Relaxed structures: CdSnS2

Films of CdSnS2 were cut with (10-10) or (11-20) faces. Each has the bulk's composition, and bare surfaces. Indices refer to the conventional cell of the ordered crystal (P63mc). The in-plane lattice was held at the bulk's, and all atoms relaxed.

CdSnS2 (P63mc), relaxed in PBEsol:
{"group": "P6_3mc", "cell": {"a": 3.976, "c": 14.857}, "sites": [["Cd", "2b", "1/3", "2/3", 0.408], ["S", "2b", "1/3", "2/3", 0.5786], ["S", "2b", "1/3", "2/3", 0.8383], ["Sn", "2b", "1/3", "2/3", 0.1751]]}

CdSnS2 (P63mc), relaxed in r2SCAN:
{"group": "P6_3mc", "cell": {"a": 4.03, "c": 15.161}, "sites": [["Cd", "2b", "1/3", "2/3", 0.4069], ["S", "2b", "1/3", "2/3", 0.5787], ["S", "2b", "1/3", "2/3", 0.8433], ["Sn", "2b", "1/3", "2/3", 0.1711]]}

The (10-10) surface of CdSnS2 (P63mc), 14.1 Å film, relaxed in HSE06:
32
Lattice="4.0401 0 0 0 15.1188 0 0 0 24.7326" pbc="T T F"
S 2.02 6.372 4.88
Cd 2.02 8.636 5.759
Sn 0 5.014 5.884
S 0 9.904 6.445
S 2.02 2.571 7.787
Sn 2.02 12.179 8.079
S 0 6.123 8.292
Cd 0 1.418 8.824
Cd 0 8.747 8.753
S 0 13.739 9.055
Sn 2.02 4.583 9.491
S 2.02 10.013 9.797
S 0 2.584 11.116
Sn 0 12.946 11.641
S 2.02 6.79 12.226
Cd 2.02 1.772 12.369
Cd 2.02 9.332 12.363
S 2.02 14.35 12.507
Sn 0 5.387 13.092
S 0 10.144 13.616
S 2.02 2.453 14.936
Sn 2.02 12.142 15.241
S 0 6.18 15.677
Cd 0 8.977 15.909
Cd 0 1.188 15.98
S 0 13.682 16.44
Sn 2.02 4.62 16.654
S 2.02 10.13 16.945
S 0 2.344 18.287
Sn 0 12.573 18.848
Cd 2.02 1.077 18.974
S 2.02 13.931 19.852

The (10-10) surface of CdSnS2 (P63mc), 14.1 Å film, relaxed in PBEsol:
32
Lattice="3.9759 0 0 0 14.8575 0 0 0 24.7326" pbc="T T F"
S 1.988 6.242 5.096
Cd 1.988 8.468 6.006
Sn 0 4.875 6.151
S 0 9.819 6.611
S 1.988 2.569 7.794
Sn 1.988 11.97 8.096
S 0 6.086 8.505
Cd 0 1.398 8.816
Cd 0 8.647 8.906
S 0 13.56 9.079
Sn 1.988 4.521 9.652
S 1.988 9.918 9.933
S 0 2.563 11.125
Sn 0 12.594 11.599
S 1.988 6.567 12.138
Cd 1.988 1.633 12.314
Cd 1.988 9.062 12.418
S 1.988 13.996 12.595
Sn 0 5.166 13.134
S 0 9.992 13.608
S 1.988 2.489 14.8
Sn 1.988 11.95 15.081
S 0 6.132 15.654
Cd 0 1.219 15.827
Cd 0 8.827 15.917
S 0 13.515 16.227
Sn 1.988 4.541 16.636
S 1.988 9.998 16.939
S 0 2.39 18.121
Sn 0 12.304 18.582
Cd 1.988 1.039 18.727
S 1.988 13.671 19.636

The (10-10) surface of CdSnS2 (P63mc), 14.1 Å film, relaxed in r2SCAN:
32
Lattice="4.03 0 0 0 15.1643 0 0 0 24.7326" pbc="T T F"
S 2.015 6.385 4.902
Cd 2.015 8.631 5.825
Sn 0 5.019 5.908
S 0 9.925 6.475
S 2.015 2.565 7.793
Sn 2.015 12.23 8.095
S 0 6.144 8.316
Cd 0 1.396 8.831
Cd 0 8.764 8.783
S 0 13.792 9.095
Sn 2.015 4.581 9.506
S 2.015 10.068 9.808
S 0 2.585 11.112
Sn 0 13.008 11.684
S 2.015 6.841 12.173
Cd 2.015 1.796 12.379
Cd 2.015 9.379 12.353
S 2.015 14.423 12.56
Sn 0 5.426 13.048
S 0 10.167 13.621
S 2.015 2.486 14.925
Sn 2.015 12.163 15.227
S 0 6.21 15.638
Cd 0 1.182 15.95
Cd 0 8.978 15.902
S 0 13.727 16.417
Sn 2.015 4.648 16.638
S 2.015 10.147 16.94
S 0 2.343 18.257
Sn 0 12.601 18.824
Cd 2.015 1.049 18.908
S 2.015 13.967 19.83

The (11-20) surface of CdSnS2 (P63mc), 10.2 Å film, relaxed in HSE06:
40
Lattice="15.1188 0 0 0 6.9976 0 0 0 21.1286" pbc="T T F"
Sn 11.462 0.406 6.275
S 2.232 1.446 6.321
S 9.791 5.551 6.321
Sn 3.903 6.592 6.275
S 5.895 1.246 6.796
S 13.454 5.751 6.796
Cd 7.999 0.037 7.255
Cd 0.44 6.96 7.255
S 9.883 1.657 8.232
S 2.324 5.34 8.232
Cd 1.931 2.837 8.494
Cd 9.491 4.16 8.494
S 14.538 2.138 8.597
S 6.979 4.859 8.597
Sn 5.388 2.707 8.801
Sn 12.947 4.291 8.801
Cd 9.636 0.724 10.564
Sn 13.234 1.083 10.564
S 6.854 1.279 10.564
S 2.808 1.657 10.564
S 10.367 5.34 10.564
S 14.414 5.719 10.564
Sn 5.675 5.914 10.564
Cd 2.076 6.274 10.564
Sn 5.388 2.707 12.328
Sn 12.947 4.291 12.328
S 14.538 2.138 12.532
S 6.979 4.859 12.532
Cd 1.931 2.837 12.634
Cd 9.491 4.16 12.634
S 9.883 1.657 12.897
S 2.324 5.34 12.897
Cd 7.999 0.037 13.874
Cd 0.44 6.96 13.874
S 5.895 1.246 14.333
S 13.454 5.751 14.333
S 2.232 1.446 14.808
S 9.791 5.551 14.808
Sn 11.462 0.406 14.854
Sn 3.903 6.592 14.854

The (11-20) surface of CdSnS2 (P63mc), 10.2 Å film, relaxed in PBEsol:
40
Lattice="14.8575 0 0 0 6.8864 0 0 0 21.1286" pbc="T T F"
Sn 11.419 0.488 6.412
S 2.184 1.248 6.363
S 9.613 5.639 6.363
Sn 3.99 6.398 6.412
S 5.756 1.403 6.829
S 13.184 5.483 6.829
Cd 7.879 0.279 7.302
Cd 0.451 6.608 7.302
S 9.766 1.823 8.267
S 2.337 5.063 8.267
Cd 1.856 2.596 8.514
Cd 9.285 4.29 8.514
S 14.226 1.932 8.555
S 6.797 4.954 8.555
Sn 5.224 2.827 8.877
Sn 12.653 4.06 8.877
Cd 9.451 0.887 10.564
Sn 12.929 0.915 10.564
S 6.77 1.384 10.564
S 2.806 1.473 10.564
S 10.234 5.413 10.564
S 14.199 5.503 10.564
Cd 2.022 6 10.564
Sn 5.5 5.971 10.564
Sn 5.224 2.827 12.252
Sn 12.653 4.06 12.252
S 14.226 1.932 12.574
Cd 1.856 2.596 12.615
Cd 9.285 4.29 12.615
S 6.797 4.954 12.574
S 9.766 1.823 12.862
S 2.337 5.063 12.862
Cd 7.879 0.279 13.826
Cd 0.451 6.608 13.826
S 5.756 1.403 14.299
S 13.184 5.483 14.299
Sn 11.419 0.488 14.716
Sn 3.99 6.398 14.716
S 2.184 1.248 14.765
S 9.613 5.639 14.765

The (11-20) surface of CdSnS2 (P63mc), 10.2 Å film, relaxed in r2SCAN:
40
Lattice="15.1643 0 0 0 6.9802 0 0 0 21.1286" pbc="T T F"
Sn 11.508 0.42 6.287
S 2.25 1.438 6.321
S 9.832 5.542 6.321
Sn 3.926 6.56 6.287
S 5.917 1.242 6.798
S 13.499 5.739 6.798
Cd 8.025 0.033 7.271
Cd 0.443 6.947 7.271
S 9.907 1.665 8.23
S 2.325 5.315 8.23
Cd 1.947 2.814 8.501
Cd 9.529 4.166 8.501
S 14.585 2.13 8.599
S 7.002 4.85 8.599
Sn 5.386 2.717 8.789
Sn 12.968 4.263 8.789
Cd 9.641 0.754 10.564
Sn 13.266 1.059 10.564
S 6.874 1.306 10.564
S 2.812 1.624 10.564
S 10.394 5.356 10.564
S 14.456 5.674 10.564
Sn 5.684 5.921 10.564
Cd 2.059 6.226 10.564
Sn 5.386 2.717 12.34
Sn 12.968 4.263 12.34
S 14.585 2.13 12.529
S 7.002 4.85 12.529
Cd 1.947 2.814 12.627
Cd 9.529 4.166 12.627
S 9.907 1.665 12.899
S 2.325 5.315 12.899
Cd 8.025 0.033 13.858
Cd 0.443 6.947 13.858
S 5.917 1.242 14.331
S 13.499 5.739 14.331
Sn 11.508 0.42 14.841
S 2.25 1.438 14.808
S 9.832 5.542 14.808
Sn 3.926 6.56 14.841
